Relaxed structures from a DFT study of In on Te's site in TeO2 (P41212)

They can include metastable forms and reference structures, such as a clean host or a free molecule. Learned potentials proposed many of the starting structures, and made any amorphous part.

A periodic cell (InO32Te15, charge -3), relaxed in HSE06:
48
Lattice="-9.6885 0 0 0 -9.6885 0 -4.8443 -4.8443 7.7035" pbc="T T T"
Te -9.545 -4.733 0.074
Te -4.662 -4.695 0.147
O -3.513 -1.421 0.326
O -3.135 -6.106 0.55
O -8.052 -1.282 0.497
O -8.037 -5.989 0.587
O -1.358 -10.104 1.228
O -4.098 -8.535 1.435
O -8.969 -8.38 1.521
O -9.02 -3.639 1.494
O -4.081 -3.692 1.563
Te -2.361 -1.919 1.778
Te -7.447 -2.28 1.926
Te -7.58 -7.248 1.966
Te -2.56 -7.166 1.983
O -6.187 -10.307 2.455
O -10.931 -5.547 2.458
O -6.1 -5.515 2.62
O -3.585 -11.098 3.163
O -8.528 -11.548 3.371
O -8.553 -6.586 3.438
O -3.67 -6.608 3.376
Te -4.989 -9.783 3.803
Te -10.038 -10.101 3.922
Te -9.818 -5.004 3.874
Te -4.981 -4.917 3.944
O -11.556 -8.576 4.434
O -11.254 -3.576 4.362
O -6.591 -3.648 4.406
O -6.576 -8.484 4.491
O -5.457 -10.955 5.184
O -10.42 -6.088 5.283
O -5.463 -5.931 5.49
O -10.165 -10.962 5.617
Te -11.965 -12.28 5.804
Te -7.128 -12.19 5.785
Te -11.992 -7.438 5.83
Te -7.175 -7.428 5.897
O -13.174 -4.061 6.083
O -8.509 -4.057 6.299
O -13.31 -8.985 6.376
O -8.327 -8.962 6.485
O -6.053 -12.735 7.166
O -10.861 -7.978 7.215
O -10.965 -12.799 7.33
O -5.997 -7.871 7.291
In -14.419 -14.395 7.59
Te -9.614 -14.373 7.685

A periodic cell (InO32Te15, charge -4, net moment 1 μB), relaxed in HSE06:
48
Lattice="-9.6885 0 0 0 -9.6885 0 -4.8443 -4.8443 7.7035" pbc="T T T"
Te -9.562 -4.753 0.098
Te -4.691 -4.699 0.147
O -3.548 -1.45 0.31
O -3.156 -6.086 0.511
O -8.039 -6.013 0.585
O -8.028 -1.253 0.555
O -1.378 -10.111 1.168
O -4 -8.5 1.431
O -8.995 -3.638 1.485
O -8.942 -8.398 1.564
O -4.119 -3.699 1.567
Te -2.367 -1.917 1.741
Te -2.609 -7.217 1.922
Te -7.541 -7.255 1.97
Te -7.426 -2.282 1.968
O -10.863 -5.429 2.365
O -6.236 -10.372 2.603
O -6.078 -5.51 2.608
O -3.555 -11.055 3.14
O -8.563 -11.587 3.39
O -8.501 -6.551 3.415
O -3.627 -6.569 3.364
Te -4.951 -9.778 3.848
Te -9.824 -4.986 3.832
Te -10.037 -10.096 3.912
Te -4.974 -4.903 3.947
O -11.631 -8.675 4.438
O -11.266 -3.577 4.36
O -6.565 -3.634 4.431
O -6.592 -8.484 4.534
O -10.502 -6.223 5.075
O -5.316 -10.945 5.227
O -5.455 -5.926 5.477
O -10.186 -10.976 5.6
Te -11.971 -12.277 5.802
Te -12.016 -7.444 5.783
Te -7.166 -12.23 5.856
Te -7.211 -7.416 5.911
O -13.133 -4.097 6.105
O -8.45 -13.635 6.353
O -13.332 -8.97 6.414
O -8.363 -8.943 6.486
O -6.004 -12.71 7.205
O -10.864 -7.956 7.169
O -10.977 -12.765 7.34
O -6.042 -7.857 7.314
In -14.39 -14.379 7.612
Te -9.728 -14.438 7.668

A periodic cell (InO32Te15, charge -5), relaxed in HSE06:
48
Lattice="-9.6885 0 0 0 -9.6885 0 -4.8443 -4.8443 7.7035" pbc="T T T"
O -3.462 -1.585 0.057
Te -4.675 -4.754 0.189
Te -9.528 -4.734 0.216
O -7.983 -5.989 0.586
O -8.021 -1.176 0.555
O -3.244 -6.117 0.679
O -1.468 -10.07 1.168
O -8.906 -3.558 1.514
O -4.096 -3.647 1.534
O -8.94 -8.338 1.603
Te -2.429 -1.965 1.603
Te -7.469 -7.253 1.946
Te -7.387 -2.164 1.984
O -4.208 -8.289 2.07
Te -2.728 -7.22 2.147
O -10.664 -5.345 2.316
O -6.232 -10.216 2.519
O -5.877 -5.562 2.559
O -3.624 -11.065 2.96
O -8.512 -11.459 3.4
O -8.297 -6.418 3.391
O -3.4 -6.248 3.627
Te -4.933 -9.757 3.806
Te -10.124 -10.056 3.945
Te -9.807 -5.111 3.935
Te -4.962 -4.839 3.998
O -11.307 -3.66 4.367
O -6.702 -3.694 4.413
O -11.843 -8.841 4.48
O -6.579 -8.564 4.542
O -10.514 -6.697 4.659
O -5.396 -11.105 5.068
O -5.483 -5.905 5.474
O -10.242 -10.994 5.613
Te -12.023 -12.305 5.745
Te -7.097 -12.158 5.797
Te -12.017 -7.488 5.784
Te -7.243 -7.485 5.914
O -13.21 -4.092 6.103
O -8.42 -13.523 6.453
O -8.282 -9.074 6.535
O -13.351 -8.968 6.483
O -10.812 -7.999 7.117
O -5.959 -12.658 7.157
O -11.053 -12.836 7.286
O -6.029 -7.84 7.306
Te -9.798 -4.817 7.342
In -14.434 -14.336 7.663

A periodic cell (InO32Te15, charge +1), relaxed in DD-RSH-CAM:
48
Lattice="-9.6885 0 0 0 -9.6885 0 -4.8443 -4.8443 7.7035" pbc="T T T"
O -8.023 -1.223 0.336
O -3.216 -6.033 0.529
O -3.326 -1.362 0.491
O -8.111 -6.251 0.729
O -4.141 -8.478 1.386
O -8.817 -3.68 1.382
O -4.376 -3.731 1.377
Te -7.507 -2.176 1.825
Te -2.669 -7.107 1.93
Te -2.892 -2.458 1.916
O -9.312 -8.925 2.038
Te -7.411 -7.08 2.223
O -1.783 -10.476 2.506
O -6.371 -10.259 2.546
O -11.026 -5.511 2.469
O -6.213 -5.652 2.7
O -8.82 -11.352 3.047
O -4.079 -11.643 3.255
O -3.768 -6.6 3.342
Te -10.048 -9.876 3.427
O -8.622 -6.613 3.529
Te -9.889 -4.951 3.802
Te -5.088 -9.954 3.854
Te -4.975 -4.961 3.961
O -11.095 -8.339 4.102
O -11.231 -3.41 4.248
O -6.555 -3.737 4.425
O -6.398 -8.36 4.469
O -9.989 -10.458 5.127
O -5.656 -10.963 5.291
O -10.572 -5.896 5.258
Te -11.803 -7.456 5.634
O -5.328 -5.866 5.556
Te -11.922 -12.285 5.765
Te -7.121 -12.401 5.862
Te -6.985 -7.411 5.942
O -13.125 -3.961 6.046
O -13.023 -9.139 6.346
O -8.365 -4.282 6.329
O -8.081 -8.94 6.503
O -10.598 -7.932 6.931
O -10.677 -12.77 7.055
O -5.722 -7.881 7.221
O -6.041 -12.964 7.253
Te -9.485 -9.571 7.528
In -14.318 -4.726 7.51
Te -9.572 -14.375 7.677
Te -14.264 -9.538 7.656

A periodic cell (InO32Te15, net moment 1 μB), relaxed in DD-RSH-CAM:
48
Lattice="-9.6885 0 0 0 -9.6885 0 -4.8443 -4.8443 7.7035" pbc="T T T"
Te -9.5 -4.75 0.002
Te -4.637 -4.651 0.003
O -8.142 -1.259 0.433
O -3.163 -1.148 0.515
O -8.134 -6.16 0.629
O -3.143 -5.949 0.597
O -4.166 -8.402 1.362
O -8.953 -3.678 1.42
O -4.164 -3.518 1.393
O -8.975 -8.519 1.774
Te -7.55 -2.265 1.861
Te -2.627 -2.261 1.902
Te -7.539 -7.238 2.031
Te -2.626 -7.102 1.958
O -10.97 -10.308 2.298
O -6.201 -10.378 2.496
O -10.909 -5.622 2.451
O -6.169 -5.592 2.573
O -8.669 -11.42 3.233
O -3.674 -11.41 3.326
O -3.709 -6.569 3.356
O -8.534 -6.626 3.489
Te -9.872 -9.807 3.694
Te -9.815 -5.081 3.837
Te -5.069 -9.893 3.868
Te -5.047 -4.997 3.891
O -11.326 -3.633 4.213
O -11.423 -8.499 4.29
O -6.514 -8.495 4.439
O -6.624 -3.723 4.389
O -10.523 -10.905 5.144
O -5.58 -11.013 5.248
O -10.488 -6.067 5.255
O -5.462 -6 5.422
Te -11.849 -12.331 5.66
Te -11.941 -7.473 5.745
Te -7.132 -12.362 5.816
Te -7.041 -7.42 5.85
O -13.219 -3.88 6.066
O -8.443 -4.202 6.278
O -13.172 -9.102 6.361
O -8.317 -8.963 6.374
O -10.783 -12.816 7.076
O -10.78 -7.984 7.092
O -6.111 -12.962 7.221
O -5.906 -7.95 7.206
Te -9.531 -14.372 7.701
In -14.286 -14.255 7.691

A periodic cell (InO32Te15, charge -1), relaxed in DD-RSH-CAM:
48
Lattice="-9.6885 0 0 0 -9.6885 0 -4.8443 -4.8443 7.7035" pbc="T T T"
In -9.483 -9.475 0.021
Te -9.502 -4.724 0.019
Te -4.651 -4.651 0.002
O -8.134 -1.276 0.503
O -3.078 -1.111 0.484
O -8.06 -6.027 0.588
O -3.142 -5.966 0.592
O -4.129 -3.495 1.346
O -4.18 -8.391 1.352
O -8.994 -3.643 1.437
O -8.984 -8.359 1.632
Te -7.508 -2.292 1.898
Te -2.57 -2.215 1.873
Te -7.558 -7.182 1.981
Te -2.615 -7.104 1.956
O -10.879 -10.341 2.32
O -6.192 -10.383 2.485
O -10.937 -5.603 2.456
O -6.084 -5.514 2.53
O -3.678 -11.36 3.248
O -8.581 -11.461 3.301
O -3.689 -6.586 3.361
O -8.51 -6.528 3.433
Te -9.829 -9.862 3.803
Te -5.05 -9.894 3.854
Te -9.869 -5.021 3.854
Te -5.016 -4.987 3.902
O -11.43 -8.534 4.341
O -11.397 -3.686 4.28
O -6.615 -3.743 4.409
O -6.526 -8.534 4.452
O -5.533 -11.043 5.219
O -10.374 -10.939 5.159
O -10.439 -6.099 5.249
O -5.506 -6.055 5.364
Te -12.043 -12.414 5.729
Te -11.948 -7.46 5.747
Te -7.134 -12.354 5.81
Te -7.062 -7.417 5.825
O -13.225 -4.142 6.095
O -8.493 -4.146 6.266
O -13.238 -9.02 6.351
O -8.346 -8.981 6.353
O -10.88 -12.911 7.118
O -10.813 -7.988 7.114
O -6.127 -12.979 7.211
O -5.96 -7.927 7.216
Te -9.571 -14.348 7.685

A periodic cell (InO32Te15, charge -2, net moment 1 μB), relaxed in DD-RSH-CAM:
48
Lattice="-9.6885 0 0 0 -9.6885 0 -4.8443 -4.8443 7.7035" pbc="T T T"
In -9.589 -9.578 0.038
Te -9.518 -4.693 0.057
Te -4.696 -4.654 0.097
O -3.419 -1.321 0.266
O -8.018 -1.256 0.526
O -8.085 -5.989 0.627
O -3.166 -6.023 0.599
O -1.217 -10.358 1.447
O -4.11 -8.483 1.386
O -9.023 -3.603 1.465
O -4.193 -3.606 1.492
O -8.993 -8.361 1.602
Te -2.46 -2.067 1.676
Te -7.471 -2.27 1.94
Te -7.61 -7.203 1.995
Te -2.611 -7.108 1.986
O -6.116 -10.394 2.474
O -10.982 -5.552 2.506
O -6.123 -5.535 2.605
O -3.447 -11.066 3.123
O -8.551 -11.426 3.341
O -3.712 -6.595 3.374
O -8.58 -6.544 3.438
Te -4.96 -9.859 3.818
Te -9.872 -4.99 3.882
Te -5.031 -4.966 3.936
Te -9.848 -9.871 3.958
O -6.633 -3.724 4.432
O -11.32 -3.601 4.38
O -6.557 -8.581 4.492
O -11.424 -8.496 4.464
O -5.404 -11.075 5.137
O -10.447 -6.047 5.294
O -10.211 -10.87 5.442
O -5.493 -6.01 5.424
Te -12.059 -12.373 5.816
Te -7.117 -12.282 5.811
Te -11.968 -7.406 5.845
Te -7.125 -7.447 5.829
O -13.205 -4.107 6.191
O -8.533 -4.028 6.29
O -13.245 -8.976 6.404
O -8.345 -8.928 6.48
O -6.09 -12.874 7.185
O -10.914 -12.776 7.237
O -10.832 -7.945 7.198
O -5.981 -7.894 7.222
Te -9.623 -14.319 7.674

A periodic cell (InO32Te15, charge -3), relaxed in DD-RSH-CAM:
48
Lattice="-9.6885 0 0 0 -9.6885 0 -4.8443 -4.8443 7.7035" pbc="T T T"
Te -9.523 -4.716 0.075
Te -4.655 -4.684 0.152
O -3.517 -1.379 0.349
O -8.073 -1.268 0.538
O -3.145 -6.08 0.583
O -8.043 -5.959 0.635
O -1.356 -10.111 1.189
O -4.095 -8.514 1.411
O -8.971 -8.336 1.503
O -4.106 -3.677 1.544
O -9.02 -3.621 1.474
Te -2.367 -1.877 1.768
Te -7.467 -2.278 1.929
Te -7.597 -7.224 1.976
Te -2.584 -7.139 1.991
O -6.202 -10.332 2.479
O -10.957 -5.562 2.496
O -6.11 -5.534 2.643
O -3.586 -11.031 3.117
O -8.54 -11.544 3.357
O -8.572 -6.573 3.417
O -3.688 -6.598 3.363
Te -5.011 -9.794 3.796
Te -10.033 -10.104 3.913
Te -9.837 -5.026 3.88
Te -5.006 -4.939 3.951
O -6.591 -3.678 4.424
O -11.241 -3.613 4.396
O -11.535 -8.588 4.461
O -6.585 -8.517 4.517
O -5.465 -10.992 5.131
O -10.43 -6.118 5.257
O -5.475 -5.95 5.463
O -10.183 -10.981 5.57
Te -11.956 -12.317 5.804
Te -7.112 -12.219 5.779
Te -11.97 -7.456 5.835
Te -7.165 -7.459 5.897
O -13.143 -4.071 6.124
O -8.494 -4.041 6.321
O -13.274 -8.983 6.413
O -8.319 -8.952 6.514
O -6.033 -12.752 7.13
O -10.833 -7.986 7.19
O -10.931 -12.788 7.297
O -5.977 -7.899 7.253
In -14.399 -14.37 7.613
Te -9.598 -14.346 7.684

A periodic cell (InO32Te15, charge -4, net moment 1 μB), relaxed in DD-RSH-CAM:
48
Lattice="-9.6885 0 0 0 -9.6885 0 -4.8443 -4.8443 7.7035" pbc="T T T"
Te -9.54 -4.733 0.1
Te -4.678 -4.682 0.141
O -3.52 -1.404 0.312
O -3.142 -6.033 0.541
O -8.047 -5.981 0.63
O -8.059 -1.254 0.577
O -1.347 -10.132 1.165
O -3.987 -8.465 1.383
O -8.931 -8.363 1.531
O -4.153 -3.671 1.539
O -9.013 -3.624 1.475
Te -2.378 -1.878 1.739
Te -2.616 -7.169 1.924
Te -7.559 -7.231 1.972
Te -7.466 -2.278 1.968
O -10.884 -5.45 2.416
O -6.269 -10.398 2.609
O -6.096 -5.514 2.641
O -3.576 -10.996 3.084
O -3.649 -6.558 3.338
O -8.589 -11.589 3.375
O -8.527 -6.558 3.399
Te -4.991 -9.792 3.816
Te -10.052 -10.117 3.913
Te -9.842 -5.029 3.866
Te -4.995 -4.917 3.955
O -11.241 -3.625 4.412
O -11.625 -8.695 4.461
O -6.596 -8.513 4.549
O -6.553 -3.649 4.45
O -10.514 -6.264 5.079
O -5.316 -10.959 5.181
O -5.46 -5.941 5.455
O -10.192 -10.987 5.577
Te -11.955 -12.318 5.811
Te -7.13 -12.24 5.847
Te -11.996 -7.479 5.79
Te -7.191 -7.443 5.909
O -13.12 -4.093 6.138
O -8.437 -13.6 6.371
O -13.305 -8.981 6.441
O -8.357 -8.924 6.502
O -5.981 -12.724 7.174
O -10.851 -7.984 7.154
O -10.961 -12.768 7.325
O -6.017 -7.892 7.274
In -14.378 -14.366 7.629
Te -9.682 -14.401 7.666

A periodic cell (InO32Te15, charge -5), relaxed in DD-RSH-CAM:
48
Lattice="-9.6885 0 0 0 -9.6885 0 -4.8443 -4.8443 7.7035" pbc="T T T"
Te -4.794 -4.631 0.185
Te -9.499 -4.801 0.295
O -8.035 -1.299 0.503
O -8.012 -6.022 0.701
O -3.337 -5.908 0.751
O -1.318 -10.15 1.065
O -8.842 -8.477 1.492
O -8.897 -3.601 1.546
O -4.272 -3.5 1.492
Te -2.376 -1.917 1.526
Te -7.5 -7.334 1.976
Te -7.405 -2.133 1.994
O -4.514 -8.105 2.122
Te -2.972 -7.145 2.088
O -10.628 -5.454 2.281
O -6.313 -10.146 2.413
O -3.59 -10.807 2.694
O -6.048 -5.531 2.708
O -8.532 -11.407 3.374
O -8.457 -6.699 3.421
O -3.499 -6.105 3.565
Te -5.018 -9.812 3.71
Te -10.136 -10.044 3.903
Te -9.779 -5.153 3.889
Te -5.038 -4.851 4.058
O -11.153 -3.633 4.301
O -11.823 -8.8 4.48
O -5.483 -11.373 4.637
O -6.58 -8.771 4.653
O -6.939 -3.917 4.746
O -10.677 -6.467 4.829
O -10.26 -10.986 5.538
O -5.383 -5.933 5.547
Te -11.928 -12.384 5.703
Te -12.125 -7.546 5.81
Te -6.995 -12.164 5.893
Te -7.231 -7.568 5.917
O -12.98 -4.243 6.053
O -8.404 -9.001 6.539
O -13.278 -9.054 6.575
O -5.604 -12.557 7.008
O -10.847 -7.914 7.094
O -10.914 -12.825 7.203
O -8.091 -13.2 7.285
O -6.05 -7.928 7.293
Te -9.55 -4.728 7.274
In -14.335 -14.406 7.531
O -8.167 -6.385 7.642

A periodic cell (InO32Te15, charge -2, atomic moments summing to 0.7 μB), relaxed in r2SCAN:
48
Lattice="-9.6885 0 0 0 -9.6885 0 -4.8443 -4.8443 7.7035" pbc="T T T"
In -9.616 -9.611 0.021
Te -9.517 -4.812 0.025
O -7.914 -6.087 0.428
O -3.015 -1.161 0.443
O -3.087 -6.015 0.488
O -7.987 -1.254 0.482
O -4.107 -3.514 1.247
O -4.152 -8.435 1.341
O -8.9 -3.695 1.428
O -8.944 -8.36 1.573
Te -7.455 -7.213 1.898
Te -2.528 -7.167 1.868
Te -7.378 -2.301 1.883
Te -2.551 -2.32 1.872
O -10.804 -10.312 2.219
O -6.02 -5.352 2.227
O -10.857 -5.589 2.38
O -6.191 -10.239 2.515
O -3.69 -11.409 3.241
O -8.529 -11.492 3.288
O -3.639 -6.615 3.279
O -8.383 -6.467 3.373
Te -9.761 -9.839 3.769
Te -9.796 -4.986 3.827
Te -5.019 -5.004 3.772
Te -4.981 -9.774 3.88
O -11.431 -3.724 4.242
O -11.458 -8.548 4.306
O -6.616 -3.695 4.345
O -6.289 -8.284 4.519
O -10.358 -10.97 5.102
O -10.364 -6.116 5.233
O -5.519 -10.949 5.254
Te -12.096 -12.415 5.712
Te -11.994 -7.418 5.718
Te -7.142 -12.278 5.773
Te -6.984 -7.284 6.003
O -13.268 -4.144 6.091
O -8.464 -9.044 6.188
O -5.506 -6.062 6.215
O -8.472 -4.191 6.222
O -13.357 -8.962 6.28
O -10.872 -12.911 7.122
O -10.896 -7.997 7.135
O -6.12 -12.837 7.225
O -6.21 -8.247 7.45
Te -9.532 -9.575 7.612
Te -9.582 -14.404 7.653
